Crystal record: BaSrCu4B4O12 (I422)

This crystal was derived from SrCu2B2O6 (I-42m) by replacing 50% of the Sr by Ba in an ordered pattern.

PBE: plane-wave DFT (VASP), gave the structure
HSE06: hybrid DFT (VASP), at the PBE geometry
MACE-MPA-0: machine-learned potential, relaxed for itself
SCAN: meta-GGA DFT (VASP), at the PBE geometry

Computing times, on virtual CPUs of a shared server
Method | k-points | One run
PBE (VASP) | 4×4×4 | 3.3 min on 6 CPUs
SCAN (VASP) | 4×4×4 | 12 min on 16 CPUs
HSE06 (VASP) | 2×2×2 | 8.6 min on 16 CPUs
MACE-MPA-0 | n/a | under 1 s on 1 CPU
One run is the wall time to compute the 22-atom cell from scratch, at fixed geometry with those k-points, plus any analysis of its bands, orbitals and charges, which differs between methods.

Bulk BaSrCu4B4O12 was computed with parallel spins. At its relaxed geometry under PBE, one antiparallel start ends about 40 meV per magnetic atom lower, so the moment, gap and stability given are not the ground state's.

The crystal is tetragonal, I422 (No. 97), with a = 9.151 Å, c = 7.151 Å. Its sites are B 8j (0.204, 0.296, 1/4); O 16k (0.173, 0.147, 0.260), 8j (0.098, 0.402, 1/4); Cu 8j (0.386, 0.114, 1/4); Ba 2a (0, 0, 0); Sr 2b (0, 0, 1/2). Ba has 8 O at 2.79 Å; Sr has 8 O at 2.69 Å; Cu has 1 B at 2.35 and 4 O at 1.95 to 1.97 Å.

Property | PBE | HSE06 | MACE-MPA-0 | SCAN
Band gap (eV) | 0.19 | 3.24 | n/a | 1.26
Formation energy (eV/atom) | −1.913 | n/a | −2.042 | n/a
Spin moment per atom (μB) | 0.18 | 0.18 | n/a | 0.18
Volume per atom (Å³) | 13.61 | n/a | 13.77 | n/a

The PBE gap is so narrow that the bands may be crossed or inverted. In Quantum ESPRESSO, PBE converged to another spin state. Local-orbital PBEsol in the program GPAW disagrees on the spin moment per atom, giving 0.00 μB.

At 0 K, MACE-MPA-0 finds it unstable, with imaginary vibration at the zone centre (down to 35i cm⁻¹).